Relaxed structures: In3P2As

One point defect at a time was put into In3P2As: In vacancy (next to 3 As and 1 P); P vacancy (site 1 of 2); Li interstitial. The perfect cell has 24 atoms. Its lattice was held, and the atoms relaxed.

A neutral In vacancy (next to 3 As and 1 P) in In3P2As (P3m1), 24-atom cell, relaxed in r2SCAN (VASP):
{"group": "P3m1", "cell": {"a": 8.444, "c": 10.345}, "sites": [["As", "1c", "2/3", "1/3", 0.7513], ["As", "3d", 0.1503, 0.3006, 0.7418], ["In", "1b", "1/3", "2/3", 0.3316], ["In", "1c", "2/3", "1/3", 0.0102], ["In", "3d", 0.0064, 0.5032, 0.6635], ["In", "3d", 0.1657, 0.3314, 0.9987], ["In", "3d", 0.3239, 0.1619, 0.3393], ["P", "1a", 0, 0, 0.4325], ["P", "1b", "1/3", "2/3", 0.0807], ["P", "3d", 0.3303, 0.1652, 0.0874], ["P", "3d", 0.5003, 0.0006, 0.4139]]}

A neutral In vacancy (next to 3 As and 1 P) in In3P2As (P3m1), 24-atom cell, relaxed in PBEsol (GPAW):
{"group": "P3m1", "cell": {"a": 8.396, "c": 10.286}, "sites": [["As", "1a", 0, 0, 0.7516], ["As", "3d", 0.0477, 0.5238, 0.7379], ["In", "1a", 0, 0, 0.0109], ["In", "1c", "2/3", "1/3", 0.33], ["In", "3d", 0.0033, 0.5016, 0.9962], ["In", "3d", 0.1728, 0.3456, 0.3408], ["In", "3d", 0.3443, 0.1721, 0.6651], ["P", "1b", "1/3", "2/3", 0.4427], ["P", "1c", "2/3", "1/3", 0.0768], ["P", "3d", 0.1687, 0.3373, 0.0883], ["P", "3d", 0.333, 0.1665, 0.4143]]}

A neutral P vacancy (site 1 of 2) in In3P2As (P3m1), 24-atom cell, spin-polarized, relaxed in r2SCAN (VASP):
{"group": "P3m1", "cell": {"a": 8.444, "c": 10.345}, "sites": [["As", "1c", "2/3", "1/3", 0.7556], ["As", "3d", 0.1561, 0.3122, 0.7431], ["In", "1a", 0, 0, 0.5952], ["In", "1b", "1/3", "2/3", 0.3275], ["In", "1c", "2/3", "1/3", 0.0142], ["In", "3d", 0.0062, 0.5031, 0.6696], ["In", "3d", 0.1637, 0.3274, 0.0013], ["In", "3d", 0.3342, 0.1671, 0.3447], ["P", "1b", "1/3", "2/3", 0.0766], ["P", "3d", 0.0045, 0.5022, 0.4195], ["P", "3d", 0.3291, 0.1645, 0.0944]]}

A neutral P vacancy (site 1 of 2) in In3P2As (P3m1), 24-atom cell, spin-polarized, relaxed in PBEsol (GPAW):
{"group": "P3m1", "cell": {"a": 8.396, "c": 10.286}, "sites": [["As", "1c", "2/3", "1/3", 0.7562], ["As", "3d", 0.1545, 0.309, 0.7421], ["In", "1a", 0, 0, 0.5897], ["In", "1b", "1/3", "2/3", 0.3273], ["In", "1c", "2/3", "1/3", 0.0155], ["In", "3d", 0.0069, 0.5035, 0.6702], ["In", "3d", 0.1634, 0.3269, 0.001], ["In", "3d", 0.3324, 0.1662, 0.3458], ["P", "1b", "1/3", "2/3", 0.0755], ["P", "3d", 0.0047, 0.5023, 0.4199], ["P", "3d", 0.3288, 0.1644, 0.0952]]}

A neutral Li interstitial in In3P2As (P3m1), 24-atom cell, relaxed in r2SCAN (VASP):
{"group": "P3m1", "cell": {"a": 8.444, "c": 10.345}, "sites": [["As", "1c", "2/3", "1/3", 0.7588], ["As", "3d", 0.1665, 0.333, 0.7602], ["In", "1a", 0, 0, 0.6656], ["In", "1b", "1/3", "2/3", 0.3414], ["In", "1c", "2/3", "1/3", 0.0137], ["In", "3d", 0.163, 0.3259, 0.0199], ["In", "3d", 0.3332, 0.1666, 0.3425], ["In", "3d", 0.5022, 0.0044, 0.6632], ["Li", "1b", "1/3", "2/3", 0.8467], ["P", "1a", 0, 0, 0.4203], ["P", "1b", "1/3", "2/3", 0.0913], ["P", "3d", 0.0003, 0.5002, 0.4181], ["P", "3d", 0.3357, 0.1679, 0.0952]]}

A neutral Li interstitial in In3P2As (P3m1), 24-atom cell, relaxed in PBEsol (GPAW):
{"group": "P3m1", "cell": {"a": 8.396, "c": 10.286}, "sites": [["As", "1c", "2/3", "1/3", 0.759], ["As", "3d", 0.1657, 0.3314, 0.7602], ["In", "1a", 0, 0, 0.6636], ["In", "1b", "1/3", "2/3", 0.3419], ["In", "1c", "2/3", "1/3", 0.0138], ["In", "3d", 0.1631, 0.3263, 0.02], ["In", "3d", 0.3337, 0.1669, 0.3426], ["In", "3d", 0.5019, 0.0039, 0.6637], ["Li", "1b", "1/3", "2/3", 0.8461], ["P", "1a", 0, 0, 0.4187], ["P", "1b", "1/3", "2/3", 0.0921], ["P", "3d", 0.0003, 0.5002, 0.4183], ["P", "3d", 0.336, 0.168, 0.0952]]}
